Computed properties of LaRuZnB2 (I-4m2)

LaRuZnB2 was derived from LaRuCoB2 (I-4m2) by replacing Co by Zn.

Method
We optimised the atoms and lattice with plane-wave r2SCAN in our DFT code, keeping the symmetry. For comparison we relaxed it with the hybrid HSE06 (our DFT code).

Computing times, on virtual CPUs of a shared AMD EPYC server
Method | k-points | One run
r2SCAN (our DFT code) | 10×10×10 | 50 s on 1 CPU
mBEEF (VASP) | 10×10×10 | not given
r2SCAN+rVV10 (VASP) | 10×10×10 | not given
HSE06 (our DFT code) | 8×8×8 | 64 s on 4 CPUs
HSE12s (our DFT code) | 8×8×8 | 65 s on 4 CPUs
PBEsol+DMFT (w2dynamics) | 14×14×14 | not given
One run is the wall time to compute the 5-atom cell from scratch, at fixed geometry with those k-points, plus any analysis of its bands, orbitals and charges, which differs between methods. DMFT's k-points and times are for primitive cells, which can have fewer atoms, and one run covers its bands and all the iterations of its loop.

The plasma energy is the unscreened one, from the bands' slopes on the Fermi surface, which was sampled on a fine grid of its own, and not on the k-mesh. It is not the plasmon's energy, which is shifted by transitions between bands. Among metals that have been measured, Drude fits to optical data mostly come within 10% of such values for simple and noble metals. They are up to about 40% lower for transition metals and their compounds, and lower still for strongly correlated ones. The mean over directions is a root mean square. The resistivity is only the part that phonons cause in a perfect, ordered crystal, by the Boltzmann equation with harmonic phonons and no thermal expansion. In tests, half of 74 compounds measured 1.1 to 2 times r2SCAN's value, or 1.2 to 2.1 times PBEsol's, in part from their defects. A quarter measured more, carbides often several times as much, and a few about a third less than was computed. With a mean free path under about 3 nm a real metal's resistivity begins to saturate. That is left out, and may be why PBEsol puts titanium's and vanadium's about 25% high. Vanadium's is 60% high in r2SCAN, which makes its coupling too strong. The mean over directions is the inverse of the mean conductivity, and is near a polycrystal's value. HSE06 tends to make a metal's bands too wide and its moments too large, so a GGA is often nearer to measurement.

Structure
The crystal is tetragonal (I-4m2). Its primitive cell in extended XYZ format, in Å:
5
Lattice="0 -3.6574 0 -3.6574 0 0 1.8287 -1.8287 -5.6349" pbc="T T T"
B -1.829 -1.829 -1.678
B 0 -3.657 -3.957
Zn 0 -1.829 -2.817
Ru -1.829 -3.657 -2.817
La 0 0 0

Properties
Property | r2SCAN | HSE06
Formation energy (eV/atom) | −0.209 | −0.158
Volume per atom (Å³) | 15.08 | 14.91
Resistivity from phonons at 300 K (mean over directions), in μΩ cm | 44.0 | n/a
Drude plasma energy (mean over directions), in eV | 4.36 | n/a

It has no band gap in r2SCAN, and the states at the Fermi level are mainly La d, Ru d and B p. It has none in HSE06 or HSE12s either. Dynamical mean-field theory (PBEsol+DMFT in w2dynamics; U = 4.7 eV and J = 0.62 eV on Ru d; no 4f states) describes the paramagnet at 600 K. Such results depend on U and J. The paramagnet is a Fermi liquid. It has a mass enhancement of 1.0 and no large unscreened d moment.

Stability
At 0 K, r2SCAN finds no imaginary vibration in a supercell of 320 atoms.